Sn3Pb5Se7Te (Pm)

Sn3Pb5Se7Te was modelled from Sn3Ge5Se7Te (Pm; itself made from GeSe by substitution) by replacing Ge by Pb.

We optimised the atoms and lattice with plane-wave rev-vdW-DF2 in VASP, keeping the symmetry. We then ran the hybrid PBE0@PBE (GPAW) and TASK (GPAW) on the result.

Computing times, on virtual CPUs of a shared server
Method | k-points | One run
rev-vdW-DF2 (VASP) | 3×6×2 | not given
TASK (GPAW) | 3×6×2 | 10 min on 8 CPUs
PBE0@PBE (GPAW) | 2×3×1 | 1.9 min on 4 CPUs
One run is the wall time to compute the 16-atom cell from scratch, at fixed geometry with those k-points, plus any analysis of its bands, orbitals and charges, which differs between methods.

An atom moved by 1.2 Å as the cell relaxed, so its bonds may not be those that it was built with. Spin-orbit coupling is left out of the properties listed below, though the crystal holds Pb and Te.

Monoclinic, Pm (No. 6), with a = 8.698 Å, b = 4.346 Å, c = 12.403 Å, β = 90.0°
Pb 1b (0.124, 1/2, 0.8829), 1a (0.376, 0, 0.1301), 1b (0.124, 1/2, 0.3691), 1b (0.627, 1/2, 0.8811), 1a (0.864, 0, 0.6303)
Se 1b (0.120, 1/2, 0.1227), 1a (0.377, 0, 0.8682), 1a (0.870, 0, 0.3669), 1b (0.620, 1/2, 0.6169), 1b (0.630, 1/2, 0.1239), 1a (0.875, 0, 0.8729), 1a (0.381, 0, 0.3716)
Sn 1a (0.388, 0, 0.6320), 1a (0.872, 0, 0.1322), 1b (0.622, 1/2, 0.3779)
Te 1b (0.131, 1/2, 0.6214)

Property | Method and value
Band gap (eV) | rev-vdW-DF2 gives 0.24, PBE0@PBE gives 0.68, TASK gives 0.66
Formation energy (eV/atom) | rev-vdW-DF2 gives −0.502
Volume per atom (Å³) | rev-vdW-DF2 gives 29.31

The rev-vdW-DF2 gap is so narrow that the bands may be crossed or inverted. Local-orbital LDA in the program CP2K disagrees on the volume per atom, giving 27.17 Å³.